Orthorhombic AgTeS2 from first principles

The starting structure is a calculated one from the Alexandria database (agm003612771).

r2SCAN: meta-GGA DFT (our DFT code), gave the structure
HSE06: hybrid DFT (our DFT code), relaxed for itself
PBEsol: plane-wave DFT (our DFT code), relaxed for itself

Computing times, on virtual CPUs of a shared AMD EPYC server
Method | k-points | One run
r2SCAN (our DFT code) | 11×5×6 | 2.5 min on 1 CPU
r2SCAN (VASP) | 11×5×6 | not given
PBEsol (our DFT code) | 11×5×6 | 79 s on 1 CPU
SCAN+rVV10 (VASP) | 11×5×6 | not given
r2SCAN+SOC (our DFT code) | 11×5×6 | 3.1 min on 2 CPUs
HISS+SOC (our DFT code) | 9×4×5 | 4.7 min on 16 CPUs
HSE06 (our DFT code) | 9×4×5 | 1.7 min on 6 CPUs
One run is the wall time to compute the 8-atom cell from scratch, at fixed geometry with those k-points, plus any analysis of its bands, orbitals and charges, which differs between methods.

A machine-learned potential finds that this structure, once disturbed, distorts and gains at least 15 meV per atom. The formation energy's elemental references include the S8 molecule. HSE06 tends to make a metal's bands too wide and its moments too large, so a GGA is often nearer to measurement. The density of states is a broadened average over interpolated bands, and can be 20% or more from the value at the Fermi level itself. A review of the runs doubts the density of states from r2SCAN (our DFT code), r2SCAN+SOC (our DFT code), SCAN+rVV10 (VASP) and PBEsol (our DFT code), as the average over energy may be far from the value at the Fermi level itself, and can even change the other way.

The crystal is orthorhombic (Pmn21). Its primitive cell in extended XYZ format, in Å:
8
Lattice="0 3.6521 0 0 0 7.4826 7.2979 0 0" pbc="T T T"
S 5.904 0 3.371
S 2.255 1.826 4.111
S 5.348 0 6.947
S 1.699 1.826 0.536
Ag 0.031 0 1.349
Ag 3.679 1.826 6.134
Te 7.109 0 5.349
Te 3.46 1.826 2.134

At 0 K, PBEsol finds no imaginary vibration at the zone centre.

Property | r2SCAN | HSE06 | PBEsol
Formation energy (eV/atom) | −0.034 | 0.016 | 0.007
Volume per atom (Å³) | 24.93 | 25.02 | 23.08
Bulk modulus (GPa) | n/a | n/a | 34
Density of states at E_F (states/eV per atom) | 0.18 | 0.12 | 0.24
Shear modulus (GPa) | n/a | n/a | 15
Debye temperature from elasticity (K) | n/a | n/a | 198
Highest phonon at Γ (cm⁻¹) | n/a | n/a | 361

It has no band gap in r2SCAN, and the states at the Fermi level are mainly S p and Te p. It has none in HISS+SOC or HSE06 either. The machine-learned potential MACE-MPA-0 has no result, as it relaxes the parent to another structure.